CuAsTe (Pbcn)

This crystal was built from CuAsSe (Pbcn) by replacing Se by Te.

The geometry is from r2SCAN (our DFT code, 500 eV cutoff) under symmetry constraints. Values from PBEsol (our DFT code) and the machine-learned potential PET-OMat-S follow a separate relaxation.

Computing times, on virtual CPUs of a shared AMD EPYC server
Method | k-points | One run
r2SCAN (our DFT code) | 3×5×2 | 3 min on 16 CPUs
r2SCAN (VASP) | 3×5×2 | not given
PBEsol (our DFT code) | 3×5×2 | 2.4 min on 16 CPUs
TM (VASP) | 3×5×2 | not given
r2SCAN+rVV10 (our DFT code) | 3×5×2 | 2.6 min on 16 CPUs
HSE06 (VASP) | 4×6×2 | not given
PET-OMat-S | n/a | 1.6 s on 1 CPU
One run is the wall time to compute the 72-atom cell from scratch, at fixed geometry with those k-points, plus any analysis of its bands, orbitals and charges, which differs between methods. HSE06 (VASP) takes its exact exchange from every second k-point along each axis.

The density of states is a broadened average over interpolated bands, and can be 20% or more from the value at the Fermi level itself.

Orthorhombic, Pbcn (No. 60), with a = 12.359 Å, b = 7.069 Å, c = 20.394 Å
Cu 8d (0.1641, 0.485, 0.3108), 8d (0.3376, 0.312, 0.1446), 8d (0.6654, 0.341, 0.0235)
As 8d (0.0170, 0.007, 0.6857), 8d (0.0181, 0.321, 0.3560), 8d (0.0187, 0.330, 0.0194)
Te 8d (0.1639, 0.471, 0.1856), 8d (0.3362, 0.323, 0.0201), 8d (0.3369, 0.325, 0.3521)

Method | Formation energy (eV/atom) | Volume per atom (Å³) | Bulk modulus (GPa) | Density of states within 0.4 eV of E_F (states/eV per atom)
r2SCAN | −0.064 | 24.74 | n/a | 0.19
PBEsol | 0.008 | 24.16 | n/a | 0.22
PET-OMat-S | −0.041 | 25.35 | 54 | n/a

It has no band gap in r2SCAN.

At 0 K, PET-OMat-S finds no imaginary vibration at the zone centre.